Relaxed structures: CaPuO4

Films of CaPuO4 with (11-20) faces were cut to different thicknesses. Each has the bulk's composition, and bare surfaces. Indices refer to the conventional cell of the ordered crystal (R-3m). On the cubic axes of the simpler crystal in which Ca and Pu aren't told apart, (11-20) is of the type {110}. The in-plane lattice was held at the bulk's, and all atoms relaxed.

The (11-20) surface of CaPuO4 (R-3m), 3.8 Å film, spin-polarized, relaxed in PBEsol:
12
Lattice="6.1798 -0.0001 0 -2.3815 6.2033 0 0 0 14.9183" pbc="T T F"
O 5.364 1.112 6.268
O -1.566 5.091 6.268
Ca 3.09 0 6.463
O 3.205 2.45 6.794
O 0.594 3.754 6.794
Pu -1.191 3.102 6.981
Pu 0 0 7.937
O 1.784 0.652 8.124
O 2.014 5.551 8.124
Ca 1.899 3.102 8.455
O -0.375 1.989 8.65
O 4.174 4.214 8.65

The (11-20) surface of CaPuO4 (R-3m), 5.8 Å film, spin-polarized, relaxed in PBEsol:
18
Lattice="6.1798 -0.0001 0 -2.3815 6.2033 0 0 0 16.8365" pbc="T T F"
O 5.29 1.082 6.357
O -1.492 5.121 6.357
O 3.19 2.477 6.459
O 0.609 3.726 6.459
Ca 3.09 0 6.573
Pu -1.191 3.102 6.564
Pu 0 0 8.418
O 1.869 0.646 8.418
O -0.298 2.233 8.418
Ca 1.899 3.102 8.418
O 4.096 3.97 8.418
O 1.929 5.557 8.418
Ca 3.09 0 10.263
Pu -1.191 3.102 10.272
O 3.19 2.477 10.377
O 0.609 3.726 10.377
O 5.29 1.082 10.48
O -1.492 5.121 10.48

The (11-20) surface of CaPuO4 (R-3m), 7.7 Å film, spin-polarized, relaxed in PBEsol:
24
Lattice="6.1798 -0.0001 0 -2.3815 6.2033 0 0 0 18.7548" pbc="T T F"
O 5.287 1.059 6.408
O -1.489 5.145 6.408
O 3.199 2.493 6.481
O 0.599 3.71 6.481
Ca 3.09 0 6.558
Pu -1.191 3.102 6.654
Pu 0 0 8.32
O 1.841 0.696 8.321
O 1.957 5.507 8.321
Ca 1.899 3.102 8.417
O -0.292 2.276 8.493
O 4.09 3.928 8.493
Ca 3.09 0 10.337
O 5.281 0.826 10.262
O -1.483 5.377 10.262
O 3.148 2.406 10.434
Pu -1.191 3.102 10.435
O 0.65 3.797 10.434
Pu 0 0 12.101
Ca 1.899 3.102 12.197
O 1.79 0.609 12.274
O -0.298 2.043 12.347
O 4.096 4.16 12.347
O 2.009 5.594 12.274
